Relaxed structures: SnGeSeTe

Films of SnGeSeTe with (11-20) faces were cut to different thicknesses. Each has the bulk's composition, and bare surfaces. The in-plane lattice was held at the bulk's, and all atoms relaxed.

The (11-20) surface of SnGeSeTe (R3m), 10.6 Å film, relaxed in PBE:
20
Lattice="7.6696 -0.0001 0 -2.3519 6.9702 0 0 0 21.4943" pbc="T T F"
Te 6.191 3.441 6.467
Sn 1.663 1.737 6.612
Se 3.763 0.13 6.688
Ge 4.061 5.018 6.77
Ge 5.084 1.736 8.428
Te 7.529 0.043 8.548
Sn 0.243 5.268 8.543
Se 2.704 3.566 8.551
Se 3.661 0.017 10.747
Sn 1.629 1.704 10.747
Te 6.244 3.494 10.747
Ge 4.22 5.181 10.747
Te 7.529 0.043 12.946
Se 2.704 3.566 12.943
Sn 0.243 5.268 12.951
Ge 5.084 1.736 13.066
Ge 4.061 5.018 14.724
Se 3.763 0.13 14.806
Sn 1.663 1.737 14.882
Te 6.191 3.441 15.028

The (11-20) surface of SnGeSeTe (R3m), 14.9 Å film, relaxed in PBE:
28
Lattice="7.6696 -0.0001 0 -2.3519 6.9702 0 0 0 25.7414" pbc="T T F"
Te 6.229 3.447 6.469
Sn 1.604 1.674 6.612
Se 3.767 0.086 6.656
Ge 4.055 5.028 6.766
Ge 5.099 1.709 8.391
Se 2.667 3.523 8.487
Sn 0.262 5.256 8.475
Te 5.137 6.968 8.558
Se 3.726 0.08 10.787
Sn 1.659 1.797 10.802
Te 6.229 3.462 10.779
Ge 4.142 5.179 10.87
Te 7.502 0.042 12.871
Ge 5.144 1.76 12.871
Se 2.703 3.605 12.871
Sn 0.32 5.306 12.871
Sn 1.659 1.797 14.939
Ge 4.142 5.179 14.871
Se 3.726 0.08 14.954
Te 6.229 3.462 14.962
Te 5.137 6.968 17.183
Se 2.667 3.523 17.254
Sn 0.262 5.256 17.266
Ge 5.099 1.709 17.351
Ge 4.055 5.028 18.975
Se 3.767 0.086 19.085
Sn 1.604 1.674 19.129
Te 6.229 3.447 19.272

The (11-20) surface of SnGeSeTe (R3m), 19.1 Å film, relaxed in PBE:
36
Lattice="7.6696 -0.0001 0 -2.3519 6.9702 0 0 0 29.9886" pbc="T T F"
Te 6.227 3.426 6.45
Se 3.77 0.066 6.639
Sn 1.583 1.649 6.611
Ge 4.032 5.002 6.761
Ge 5.099 1.688 8.358
Sn 0.262 5.232 8.447
Se 2.646 3.489 8.475
Te 5.114 6.931 8.543
Se 3.742 0.061 10.791
Sn 1.638 1.792 10.827
Te 6.249 3.464 10.791
Ge 4.13 5.196 10.908
Ge 5.164 1.765 12.826
Se 2.679 3.582 12.826
Sn 0.351 5.324 12.814
Te 7.484 0.024 12.88
Se 3.752 0.095 14.994
Sn 1.677 1.87 14.994
Te 6.223 3.451 14.994
Ge 4.123 5.237 14.994
Te 7.484 0.024 17.108
Ge 5.164 1.765 17.163
Se 2.679 3.582 17.163
Sn 0.351 5.324 17.175
Ge 4.13 5.196 19.08
Se 3.742 0.061 19.197
Sn 1.638 1.792 19.161
Te 6.249 3.464 19.198
Te 5.114 6.931 21.446
Se 2.646 3.489 21.514
Sn 0.262 5.232 21.542
Ge 5.099 1.688 21.63
Ge 4.032 5.002 23.228
Se 3.77 0.066 23.349
Sn 1.583 1.649 23.378
Te 6.227 3.426 23.539
